Relaxed structures: Ti2Fe

Films of Ti2Fe were cut with (001), (100), (110) or (101) faces. Each has the bulk's composition, and bare surfaces. Indices refer to the conventional cell of the ordered crystal (I4/mmm). On the cubic axes of the simpler crystal in which Ti and Fe aren't told apart, (001) is of the type {100}, (100) is of the type {100}, (110) is of the type {110} and (101) is of the type {310}. The in-plane lattice was held at the bulk's, and all atoms relaxed.

Ti2Fe (I4/mmm), relaxed in r2SCAN+rVV10:
{"group": "I4/mmm", "cell": {"a": 2.966, "c": 9.502}, "sites": [["Fe", "2a", 0, 0, 0], ["Ti", "4e", 0, 0, 0.3478]]}

The (001) surface of Ti2Fe (I4/mmm), 9.4 Å film, spin-polarized, relaxed in r2SCAN (doubtful):
6
Lattice="2.974 0 0 0 2.974 0 0 0 20.5844" pbc="T T F"
Ti 0 0 6.476
Fe 1.487 1.487 7.781
Ti 0 0 9.354
Ti 1.487 1.487 11.231
Fe 0 0 12.804
Ti 1.487 1.487 14.108

The (001) surface of Ti2Fe (I4/mmm), 9.4 Å film, spin-polarized, relaxed in PBEsol:
6
Lattice="2.9501 0 0 0 2.9501 0 0 0 20.5844" pbc="T T F"
Ti 0 0 6.53
Fe 1.475 1.475 7.813
Ti 0 0 9.386
Ti 1.475 1.475 11.198
Fe 0 0 12.771
Ti 1.475 1.475 14.054

The (001) surface of Ti2Fe (I4/mmm), 9.4 Å film, spin-polarized, relaxed in r2SCAN+rVV10 (doubtful):
6
Lattice="2.9661 0 0 0 2.9661 0 0 0 20.5844" pbc="T T F"
Ti 0 0 6.482
Fe 1.483 1.483 7.79
Ti 0 0 9.357
Ti 1.483 1.483 11.227
Fe 0 0 12.795
Ti 1.483 1.483 14.102

The (100) surface of Ti2Fe (I4/mmm), 8.9 Å film, spin-polarized, relaxed in r2SCAN (doubtful):
18
Lattice="9.5306 0 0 0 2.974 0 0 0 20.3753" pbc="T T F"
Fe 4.765 1.487 6.364
Ti 1.402 1.487 6.474
Ti 8.129 1.487 6.474
Fe 0 0 7.879
Ti 3.324 0 7.962
Ti 6.207 0 7.962
Ti 1.461 1.487 9.429
Ti 8.069 1.487 9.429
Fe 4.765 1.487 9.458
Fe 0 0 10.917
Ti 3.304 0 10.946
Ti 6.227 0 10.946
Ti 1.442 1.487 12.414
Ti 8.089 1.487 12.414
Fe 4.765 1.487 12.497
Ti 3.364 0 13.901
Ti 6.167 0 13.901
Fe 0 0 14.012

The (100) surface of Ti2Fe (I4/mmm), 8.9 Å film, spin-polarized, relaxed in PBEsol:
18
Lattice="9.4162 0 0 0 2.9501 0 0 0 20.3753" pbc="T T F"
Ti 1.415 1.475 6.549
Ti 8.001 1.475 6.549
Fe 4.708 1.475 6.764
Fe 0 0 7.85
Ti 3.263 0 7.98
Ti 6.153 0 7.98
Ti 1.444 1.475 9.444
Ti 7.972 1.475 9.444
Fe 4.708 1.475 9.507
Fe 0 0 10.868
Ti 3.264 0 10.931
Ti 6.152 0 10.931
Ti 1.445 1.475 12.396
Ti 7.971 1.475 12.396
Fe 4.708 1.475 12.526
Fe 0 0 13.612
Ti 3.293 0 13.826
Ti 6.123 0 13.826

The (110) surface of Ti2Fe (I4/mmm), 8.3 Å film, relaxed in r2SCAN+rVV10:
12
Lattice="4.1947 0 0 -2.0974 4.7513 0 0 0 19.2582" pbc="T T F"
Ti 0 1.355 6.516
Ti 2.097 3.396 6.516
Fe 2.097 0 6.672
Fe 0 0 8.548
Ti 2.097 1.468 8.572
Ti 0 3.283 8.572
Fe 2.097 0 10.71
Ti 0 1.468 10.686
Ti 2.097 3.283 10.686
Fe 0 0 12.586
Ti 2.097 1.355 12.742
Ti 0 3.396 12.742

The (101) surface of Ti2Fe (I4/mmm), 8.4 Å film, relaxed in r2SCAN:
9
Lattice="2.974 0 0 -1.487 4.9919 0 0 0 20.5856" pbc="T T F"
Ti 1.487 0.724 6.534
Fe 1.487 4.301 7.531
Ti 0 2.286 8.421
Ti 1.487 0.078 9.297
Fe 1.487 3.207 10.293
Ti 0 1.345 11.289
Ti 0 4.128 12.165
Fe 1.487 2.114 13.054
Ti 0 0.698 14.052

The (101) surface of Ti2Fe (I4/mmm), 8.4 Å film, relaxed in PBEsol:
9
Lattice="2.9501 0 0 -1.4751 4.9338 0 0 0 20.5856" pbc="T T F"
Ti 1.475 0.731 6.561
Fe 1.475 4.265 7.551
Ti 0 2.261 8.429
Ti 1.475 0.09 9.31
Fe 1.475 3.17 10.293
Ti 0 1.316 11.276
Ti 0 4.079 12.156
Fe 1.475 2.075 13.035
Ti 0 0.675 14.024

The (101) surface of Ti2Fe (I4/mmm), 8.4 Å film, relaxed in r2SCAN+rVV10:
9
Lattice="2.9661 0 0 -1.4831 4.9774 0 0 0 20.5856" pbc="T T F"
Ti 1.483 0.725 6.536
Fe 1.483 4.282 7.537
Ti 0 2.278 8.422
Ti 1.483 0.077 9.301
Fe 1.483 3.198 10.293
Ti 0 1.341 11.285
Ti 0 4.117 12.164
Fe 1.483 2.114 13.049
Ti 0 0.693 14.049
